Relaxed structures: KInS

Biaxial strain was applied to KInS in the (001) plane. Positive strain is tensile. Indices refer to the conventional cell of the ordered crystal (P21/m). The atoms and the rest of the lattice relaxed, so that the only stress is the imposed one.

KInS (P21/m), relaxed in r2SCAN (our DFT code):
{"group": "P2_1/m", "cell": {"a": 6.108, "b": 4.426, "c": 7.398, "beta": 113.98}, "sites": [["In", "2e", 0.2978, 0.25, 0.0778], ["K", "2e", 0.1982, 0.75, 0.4108], ["S", "2e", 0.377, 0.25, 0.7532]]}

KInS (P21/m), relaxed in OFR2 (VASP):
{"group": "P2_1/m", "cell": {"a": 5.817, "b": 4.382, "c": 7.323, "beta": 112.93}, "sites": [["In", "2e", 0.2764, 0.25, 0.0735], ["K", "2e", 0.2038, 0.75, 0.4217], ["S", "2e", 0.3829, 0.25, 0.7579]]}

KInS (P21/m), relaxed in r2SCAN+SOC (our DFT code):
{"group": "P2_1/m", "cell": {"a": 6.111, "b": 4.425, "c": 7.395, "beta": 113.99}, "sites": [["In", "2e", 0.2981, 0.25, 0.078], ["K", "2e", 0.1982, 0.75, 0.4107], ["S", "2e", 0.3767, 0.25, 0.7533]]}

KInS (P21/m), +1% biaxial strain in the (001) plane, relaxed in r2SCAN (our DFT code):
{"group": "P2_1/m", "cell": {"a": 6.177, "b": 4.47, "c": 7.373, "beta": 114.37}, "sites": [["In", "2e", 0.3038, 0.25, 0.0794], ["K", "2e", 0.1966, 0.75, 0.4081], ["S", "2e", 0.3765, 0.25, 0.7515]]}

KInS (P21/m), +1% biaxial strain in the (001) plane, relaxed in PBEsol (our DFT code):
{"group": "P2_1/m", "cell": {"a": 5.872, "b": 4.431, "c": 7.326, "beta": 113.39}, "sites": [["In", "2e", 0.2813, 0.25, 0.0727], ["K", "2e", 0.2022, 0.75, 0.4193], ["S", "2e", 0.3847, 0.25, 0.7554]]}

KInS (P21/m), +1% biaxial strain in the (001) plane, relaxed in OFR2 (VASP):
{"group": "P2_1/m", "cell": {"a": 5.937, "b": 4.43, "c": 7.305, "beta": 113.57}, "sites": [["In", "2e", 0.2875, 0.25, 0.0761], ["K", "2e", 0.2011, 0.75, 0.4166], ["S", "2e", 0.381, 0.25, 0.7545]]}

KInS (P21/m), +1% biaxial strain in the (001) plane, relaxed in r2SCAN+SOC (our DFT code):
{"group": "P2_1/m", "cell": {"a": 6.177, "b": 4.469, "c": 7.37, "beta": 114.37}, "sites": [["In", "2e", 0.3038, 0.25, 0.0795], ["K", "2e", 0.1966, 0.75, 0.408], ["S", "2e", 0.3764, 0.25, 0.7516]]}

KInS (P21/m), +2% biaxial strain in the (001) plane, relaxed in r2SCAN (our DFT code):
{"group": "P2_1/m", "cell": {"a": 6.238, "b": 4.514, "c": 7.347, "beta": 114.71}, "sites": [["In", "2e", 0.3089, 0.25, 0.0808], ["K", "2e", 0.1952, 0.75, 0.4057], ["S", "2e", 0.3763, 0.25, 0.7499]]}

KInS (P21/m), +2% biaxial strain in the (001) plane, relaxed in PBEsol (our DFT code):
{"group": "P2_1/m", "cell": {"a": 5.93, "b": 4.475, "c": 7.301, "beta": 113.72}, "sites": [["In", "2e", 0.2869, 0.25, 0.074], ["K", "2e", 0.2008, 0.75, 0.4172], ["S", "2e", 0.3845, 0.25, 0.7536]]}

KInS (P21/m), +2% biaxial strain in the (001) plane, relaxed in OFR2 (VASP):
{"group": "P2_1/m", "cell": {"a": 5.996, "b": 4.474, "c": 7.275, "beta": 113.96}, "sites": [["In", "2e", 0.2924, 0.25, 0.077], ["K", "2e", 0.1996, 0.75, 0.4143], ["S", "2e", 0.3809, 0.25, 0.7526]]}

KInS (P21/m), +2% biaxial strain in the (001) plane, relaxed in r2SCAN+SOC (our DFT code):
{"group": "P2_1/m", "cell": {"a": 6.238, "b": 4.513, "c": 7.343, "beta": 114.71}, "sites": [["In", "2e", 0.309, 0.25, 0.0808], ["K", "2e", 0.1952, 0.75, 0.4056], ["S", "2e", 0.3761, 0.25, 0.75]]}

KInS (P21/m), +3% biaxial strain in the (001) plane, relaxed in r2SCAN (our DFT code):
{"group": "P2_1/m", "cell": {"a": 6.299, "b": 4.558, "c": 7.321, "beta": 115.04}, "sites": [["In", "2e", 0.3139, 0.25, 0.0821], ["K", "2e", 0.1939, 0.75, 0.4034], ["S", "2e", 0.3761, 0.25, 0.7485]]}

KInS (P21/m), +3% biaxial strain in the (001) plane, relaxed in PBEsol (our DFT code):
{"group": "P2_1/m", "cell": {"a": 5.988, "b": 4.519, "c": 7.276, "beta": 114.03}, "sites": [["In", "2e", 0.2925, 0.25, 0.0753], ["K", "2e", 0.1995, 0.75, 0.415], ["S", "2e", 0.3842, 0.25, 0.7518]]}

KInS (P21/m), +3% biaxial strain in the (001) plane, relaxed in OFR2 (VASP):
{"group": "P2_1/m", "cell": {"a": 6.055, "b": 4.518, "c": 7.246, "beta": 114.33}, "sites": [["In", "2e", 0.2993, 0.25, 0.0786], ["K", "2e", 0.1979, 0.75, 0.4111], ["S", "2e", 0.3801, 0.25, 0.7502]]}

KInS (P21/m), +3% biaxial strain in the (001) plane, relaxed in r2SCAN+SOC (our DFT code):
{"group": "P2_1/m", "cell": {"a": 6.299, "b": 4.557, "c": 7.317, "beta": 115.05}, "sites": [["In", "2e", 0.3139, 0.25, 0.0822], ["K", "2e", 0.1939, 0.75, 0.4033], ["S", "2e", 0.376, 0.25, 0.7486]]}

KInS (P21/m), +3% biaxial strain in the (001) plane, other dimensions held, relaxed in r2SCAN (our DFT code):
{"group": "P2_1/m", "cell": {"a": 6.299, "b": 4.558, "c": 7.437, "beta": 114.65}, "sites": [["In", "2e", 0.3142, 0.25, 0.0814], ["K", "2e", 0.1962, 0.75, 0.405], ["S", "2e", 0.3747, 0.25, 0.7507]]}

KInS (P21/m), +3% biaxial strain in the (001) plane, other dimensions held, relaxed in PBEsol (our DFT code):
{"group": "P2_1/m", "cell": {"a": 5.988, "b": 4.519, "c": 7.384, "beta": 113.66}, "sites": [["In", "2e", 0.2931, 0.25, 0.0744], ["K", "2e", 0.201, 0.75, 0.4153], ["S", "2e", 0.383, 0.25, 0.7531]]}

KInS (P21/m), +3% biaxial strain in the (001) plane, other dimensions held, relaxed in OFR2 (VASP):
{"group": "P2_1/m", "cell": {"a": 6.055, "b": 4.518, "c": 7.37, "beta": 113.87}, "sites": [["In", "2e", 0.3, 0.25, 0.0782], ["K", "2e", 0.2001, 0.75, 0.412], ["S", "2e", 0.3782, 0.25, 0.7523]]}

KInS (P21/m), +3% biaxial strain in the (001) plane, other dimensions held, relaxed in r2SCAN+SOC (our DFT code):
{"group": "P2_1/m", "cell": {"a": 6.299, "b": 4.557, "c": 7.433, "beta": 114.65}, "sites": [["In", "2e", 0.3142, 0.25, 0.0815], ["K", "2e", 0.1962, 0.75, 0.4048], ["S", "2e", 0.3745, 0.25, 0.7508]]}
